Relaxed structures: CdSnSeTe

Films of CdSnSeTe with (11-20) faces were cut to different thicknesses. Each has the bulk's composition, and bare surfaces. The in-plane lattice was held at the bulk's, and all atoms relaxed.

The (11-20) surface of CdSnSeTe (R3m), 4.3 Å film, relaxed in PBEsol (GPAW):
8
Lattice="7.2058 -0.0028 0 -2.4951 6.9117 0 0 0 15.1253" pbc="T T F"
Te 3.685 4.746 6.185
Sn 3.486 0.155 6.647
Se 1.292 1.955 6.564
Cd 7.057 0.048 7.572
Cd 5.809 3.504 7.553
Sn 2.238 3.61 8.478
Se 0.045 5.411 8.561
Te 4.932 1.291 8.94
